Relaxed structures: Hf4Si2CN

In Hf4Si2CN, every N atom was replaced by O or P. Each began in the structure of Hf4Si2CN, and the atoms and the lattice relaxed within its symmetry.

Hf4Si2CN (P-3m1), relaxed in optB86b-vdW (VASP):
{"group": "P-3m1", "cell": {"a": 3.229, "c": 13.345}, "sites": [["C", "1a", 0, 0, 0], ["Hf", "2d", "1/3", "2/3", 0.096], ["Hf", "2d", "1/3", "2/3", 0.4058], ["N", "1b", 0, 0, 0.5], ["Si", "2d", "1/3", "2/3", 0.7486]]}

Hf4Si2CN (P-3m1), relaxed in SOGGA (VASP):
{"group": "P-3m1", "cell": {"a": 3.192, "c": 13.327}, "sites": [["C", "1a", 0, 0, 0], ["Hf", "2d", "1/3", "2/3", 0.0957], ["Hf", "2d", "1/3", "2/3", 0.4063], ["N", "1b", 0, 0, 0.5], ["Si", "2d", "1/3", "2/3", 0.7487]]}

Hf4Si2CN (P-3m1), relaxed in revTPSS (VASP):
{"group": "P-3m1", "cell": {"a": 3.209, "c": 13.35}, "sites": [["C", "1a", 0, 0, 0], ["Hf", "2d", "1/3", "2/3", 0.096], ["Hf", "2d", "1/3", "2/3", 0.4056], ["N", "1b", 0, 0, 0.5], ["Si", "2d", "1/3", "2/3", 0.7488]]}

Hf4Si2CN (P-3m1), relaxed in optB88-vdW (CP2K):
{"group": "P-3m1", "cell": {"a": 3.257, "c": 13.286}, "sites": [["C", "1a", 0, 0, 0], ["Hf", "2d", "1/3", "2/3", 0.0963], ["Hf", "2d", "1/3", "2/3", 0.4057], ["N", "1b", 0, 0, 0.5], ["Si", "2d", "1/3", "2/3", 0.7483]]}

Hf4Si2CO (P-3m1), relaxed in PBEsol (our DFT code):
{"group": "P-3m1", "cell": {"a": 3.173, "c": 13.543}, "sites": [["C", "1a", 0, 0, 0], ["Hf", "2d", "1/3", "2/3", 0.095], ["Hf", "2d", "1/3", "2/3", 0.3988], ["O", "1b", 0, 0, 0.5], ["Si", "2d", "1/3", "2/3", 0.7513]]}

Hf4Si2CO (P-3m1), relaxed in optB86b-vdW (VASP):
{"group": "P-3m1", "cell": {"a": 3.192, "c": 13.593}, "sites": [["C", "1a", 0, 0, 0], ["Hf", "2d", "1/3", "2/3", 0.0951], ["Hf", "2d", "1/3", "2/3", 0.3989], ["O", "1b", 0, 0, 0.5], ["Si", "2d", "1/3", "2/3", 0.7511]]}

Hf4Si2CO (P-3m1), relaxed in SOGGA (VASP):
{"group": "P-3m1", "cell": {"a": 3.16, "c": 13.518}, "sites": [["C", "1a", 0, 0, 0], ["Hf", "2d", "1/3", "2/3", 0.0951], ["Hf", "2d", "1/3", "2/3", 0.4], ["O", "1b", 0, 0, 0.5], ["Si", "2d", "1/3", "2/3", 0.7506]]}

Hf4Si2CO (P-3m1), relaxed in HSE06 (our DFT code):
{"group": "P-3m1", "cell": {"a": 3.172, "c": 13.77}, "sites": [["C", "1a", 0, 0, 0], ["Hf", "2d", "1/3", "2/3", 0.0938], ["Hf", "2d", "1/3", "2/3", 0.3969], ["O", "1b", 0, 0, 0.5], ["Si", "2d", "1/3", "2/3", 0.7527]]}

Hf4Si2CP (P-3m1), relaxed in PBEsol (our DFT code):
{"group": "P-3m1", "cell": {"a": 3.361, "c": 13.472}, "sites": [["C", "1a", 0, 0, 0], ["Hf", "2d", "1/3", "2/3", 0.092], ["Hf", "2d", "1/3", "2/3", 0.3831], ["P", "1b", 0, 0, 0.5], ["Si", "2d", "1/3", "2/3", 0.7609]]}

Hf4Si2CP (P-3m1), relaxed in optB86b-vdW (VASP):
{"group": "P-3m1", "cell": {"a": 3.389, "c": 13.506}, "sites": [["C", "1a", 0, 0, 0], ["Hf", "2d", "1/3", "2/3", 0.0921], ["Hf", "2d", "1/3", "2/3", 0.3826], ["P", "1b", 0, 0, 0.5], ["Si", "2d", "1/3", "2/3", 0.7612]]}

Hf4Si2CP (P-3m1), relaxed in SOGGA (VASP):
{"group": "P-3m1", "cell": {"a": 3.339, "c": 13.535}, "sites": [["C", "1a", 0, 0, 0], ["Hf", "2d", "1/3", "2/3", 0.0914], ["Hf", "2d", "1/3", "2/3", 0.3832], ["P", "1b", 0, 0, 0.5], ["Si", "2d", "1/3", "2/3", 0.7612]]}

Hf4Si2CP (P-3m1), relaxed in revTPSS (VASP):
{"group": "P-3m1", "cell": {"a": 3.356, "c": 13.563}, "sites": [["C", "1a", 0, 0, 0], ["Hf", "2d", "1/3", "2/3", 0.0917], ["Hf", "2d", "1/3", "2/3", 0.3828], ["P", "1b", 0, 0, 0.5], ["Si", "2d", "1/3", "2/3", 0.7612]]}

Hf4Si2CP (P-3m1), relaxed in HSE06 (our DFT code):
{"group": "P-3m1", "cell": {"a": 3.396, "c": 13.479}, "sites": [["C", "1a", 0, 0, 0], ["Hf", "2d", "1/3", "2/3", 0.0924], ["Hf", "2d", "1/3", "2/3", 0.3835], ["P", "1b", 0, 0, 0.5], ["Si", "2d", "1/3", "2/3", 0.7604]]}

Hf4Si2CP (P-3m1), relaxed in optB88-vdW (CP2K):
{"group": "P-3m1", "cell": {"a": 3.452, "c": 13.243}, "sites": [["C", "1a", 0, 0, 0], ["Hf", "2d", "1/3", "2/3", 0.0936], ["Hf", "2d", "1/3", "2/3", 0.3812], ["P", "1b", 0, 0, 0.5], ["Si", "2d", "1/3", "2/3", 0.7606]]}
